Orthorhombic FeCoPt from first principles

The starting structure is that of Co (Fm-3m), with 1/3 of the Co replaced by Pt and 1/3 of the Co replaced by Fe in one ordered arrangement.

Structure relaxed by PBEsol in the program VASP. Relaxed separately: the machine-learned potential MACE-MPA-0.

Computing times, on virtual CPUs of a shared server
Method | k-points | One run
PBEsol (VASP) | 14×14×14 | 2.1 min on 4 CPUs
MACE-MPA-0 | n/a | under 1 s on 1 CPU
One run is the wall time to compute the 3-atom cell from scratch, at fixed geometry with those k-points, plus any analysis of its bands, orbitals and charges, which differs between methods.

The density of states is a broadened average over interpolated bands, and can be 20% or more from the value at the Fermi level itself. The Fermi velocity is from interpolated bands, which at times puts it 10 to 20% too low. Bulk FeCoPt was computed with parallel spins. At its relaxed geometry under PBEsol, the lower of two antiparallel starts ends about 30 meV per magnetic atom higher, and no other order was tried.

data_FeCoPt
_symmetry_space_group_name_H-M 'Imm2'
_symmetry_Int_Tables_number 44
_cell_length_a 2.632
_cell_length_b 3.568
_cell_length_c 7.94
_cell_angle_alpha 90
_cell_angle_beta 90
_cell_angle_gamma 90
loop_
_atom_site_label
_atom_site_fract_x
_atom_site_fract_y
_atom_site_fract_z
Fe1 0 0 0.3268
Co1 0 0 0.6727
Pt1 0 0 0.0005

At 0 K, MACE-MPA-0 finds no imaginary vibration in a supercell of 48 atoms.

Property | PBEsol | MACE-MPA-0
Formation energy (eV/atom) | −0.070 | −0.097
Spin moment per atom (μB) | 1.57 | n/a
Volume per atom (Å³) | 12.43 | 13.16
Bulk modulus (GPa) | n/a | 202
Density of states at E_F (states/eV per atom) | 1.12 | n/a
Mean Fermi velocity (10⁵ m/s) | 2.7 | n/a

It has no band gap in PBEsol, and the states at the Fermi level are mainly Co d and Fe d.